Relaxed structures: La2YScO6

A uniaxial stress strained La2YScO6 along [0001]. Positive strain is tensile. The atoms and the rest of the lattice relaxed, so that the only stress is the imposed one.

La2YScO6 (P-6m2), relaxed in AM05 (Quantum ESPRESSO):
{"group": "P-6m2", "cell": {"a": 6.043, "c": 6.139}, "sites": [["La", "1c", "1/3", "2/3", 0], ["La", "1d", "1/3", "2/3", 0.5], ["O", "6n", 0.5112, 0.0224, 0.2567], ["Sc", "1f", "2/3", "1/3", 0.5], ["Y", "1e", "2/3", "1/3", 0]]}

La2YScO6 (P-6m2), -1% uniaxial strain along [0001], relaxed in HSE06 (VASP):
{"group": "P-6m2", "cell": {"a": 6.063, "c": 6.09}, "sites": [["La", "1c", "1/3", "2/3", 0], ["La", "1d", "1/3", "2/3", 0.5], ["O", "6n", 0.5111, 0.0223, 0.2566], ["Sc", "1f", "2/3", "1/3", 0.5], ["Y", "1e", "2/3", "1/3", 0]]}

La2YScO6 (P-6m2), -1% uniaxial strain along [0001], relaxed in PBEsol (VASP):
{"group": "P-6m2", "cell": {"a": 6.04, "c": 6.067}, "sites": [["La", "1c", "1/3", "2/3", 0], ["La", "1d", "1/3", "2/3", 0.5], ["O", "6n", 0.5112, 0.0225, 0.2568], ["Sc", "1f", "2/3", "1/3", 0.5], ["Y", "1e", "2/3", "1/3", 0]]}

La2YScO6 (P-6m2), -1% uniaxial strain along [0001], relaxed in r2SCAN (VASP):
{"group": "P-6m2", "cell": {"a": 6.08, "c": 6.11}, "sites": [["La", "1c", "1/3", "2/3", 0], ["La", "1d", "1/3", "2/3", 0.5], ["O", "6n", 0.5113, 0.0226, 0.2568], ["Sc", "1f", "2/3", "1/3", 0.5], ["Y", "1e", "2/3", "1/3", 0]]}

La2YScO6 (P-6m2), -2% uniaxial strain along [0001], relaxed in HSE06 (VASP):
{"group": "P-6m2", "cell": {"a": 6.075, "c": 6.029}, "sites": [["La", "1c", "1/3", "2/3", 0], ["La", "1d", "1/3", "2/3", 0.5], ["O", "6n", 0.5113, 0.0225, 0.2567], ["Sc", "1f", "2/3", "1/3", 0.5], ["Y", "1e", "2/3", "1/3", 0]]}

La2YScO6 (P-6m2), -2% uniaxial strain along [0001], relaxed in PBEsol (VASP):
{"group": "P-6m2", "cell": {"a": 6.053, "c": 6.006}, "sites": [["La", "1c", "1/3", "2/3", 0], ["La", "1d", "1/3", "2/3", 0.5], ["O", "6n", 0.5114, 0.0227, 0.2569], ["Sc", "1f", "2/3", "1/3", 0.5], ["Y", "1e", "2/3", "1/3", 0]]}

La2YScO6 (P-6m2), -2% uniaxial strain along [0001], relaxed in r2SCAN (VASP):
{"group": "P-6m2", "cell": {"a": 6.093, "c": 6.049}, "sites": [["La", "1c", "1/3", "2/3", 0], ["La", "1d", "1/3", "2/3", 0.5], ["O", "6n", 0.5114, 0.0228, 0.2569], ["Sc", "1f", "2/3", "1/3", 0.5], ["Y", "1e", "2/3", "1/3", 0]]}

La2YScO6 (P-6m2), -3% uniaxial strain along [0001], relaxed in HSE06 (VASP):
{"group": "P-6m2", "cell": {"a": 6.088, "c": 5.967}, "sites": [["La", "1c", "1/3", "2/3", 0], ["La", "1d", "1/3", "2/3", 0.5], ["O", "6n", 0.5114, 0.0227, 0.2568], ["Sc", "1f", "2/3", "1/3", 0.5], ["Y", "1e", "2/3", "1/3", 0]]}

La2YScO6 (P-6m2), -3% uniaxial strain along [0001], relaxed in PBEsol (VASP):
{"group": "P-6m2", "cell": {"a": 6.068, "c": 5.945}, "sites": [["La", "1c", "1/3", "2/3", 0], ["La", "1d", "1/3", "2/3", 0.5], ["O", "6n", 0.5115, 0.0229, 0.257], ["Sc", "1f", "2/3", "1/3", 0.5], ["Y", "1e", "2/3", "1/3", 0]]}

La2YScO6 (P-6m2), -3% uniaxial strain along [0001], relaxed in r2SCAN (VASP):
{"group": "P-6m2", "cell": {"a": 6.107, "c": 5.987}, "sites": [["La", "1c", "1/3", "2/3", 0], ["La", "1d", "1/3", "2/3", 0.5], ["O", "6n", 0.5115, 0.023, 0.257], ["Sc", "1f", "2/3", "1/3", 0.5], ["Y", "1e", "2/3", "1/3", 0]]}

La2YScO6 (P-6m2), -3% uniaxial strain along [0001], relaxed in AM05 (Quantum ESPRESSO):
{"group": "P-6m2", "cell": {"a": 6.082, "c": 5.955}, "sites": [["La", "1c", "1/3", "2/3", 0], ["La", "1d", "1/3", "2/3", 0.5], ["O", "6n", 0.5116, 0.0232, 0.2571], ["Sc", "1f", "2/3", "1/3", 0.5], ["Y", "1e", "2/3", "1/3", 0]]}

La2YScO6 (P-6m2), -3% uniaxial strain along [0001], other dimensions held, relaxed in HSE06 (VASP):
{"group": "P-6m2", "cell": {"a": 6.052, "c": 5.967}, "sites": [["La", "1c", "1/3", "2/3", 0], ["La", "1d", "1/3", "2/3", 0.5], ["O", "6n", 0.5114, 0.0228, 0.2569], ["Sc", "1f", "2/3", "1/3", 0.5], ["Y", "1e", "2/3", "1/3", 0]]}

La2YScO6 (P-6m2), -3% uniaxial strain along [0001], other dimensions held, relaxed in PBEsol (VASP):
{"group": "P-6m2", "cell": {"a": 6.026, "c": 5.945}, "sites": [["La", "1c", "1/3", "2/3", 0], ["La", "1d", "1/3", "2/3", 0.5], ["O", "6n", 0.5115, 0.023, 0.2571], ["Sc", "1f", "2/3", "1/3", 0.5], ["Y", "1e", "2/3", "1/3", 0]]}

La2YScO6 (P-6m2), -3% uniaxial strain along [0001], other dimensions held, relaxed in r2SCAN (VASP):
{"group": "P-6m2", "cell": {"a": 6.068, "c": 5.987}, "sites": [["La", "1c", "1/3", "2/3", 0], ["La", "1d", "1/3", "2/3", 0.5], ["O", "6n", 0.5115, 0.0231, 0.2571], ["Sc", "1f", "2/3", "1/3", 0.5], ["Y", "1e", "2/3", "1/3", 0]]}
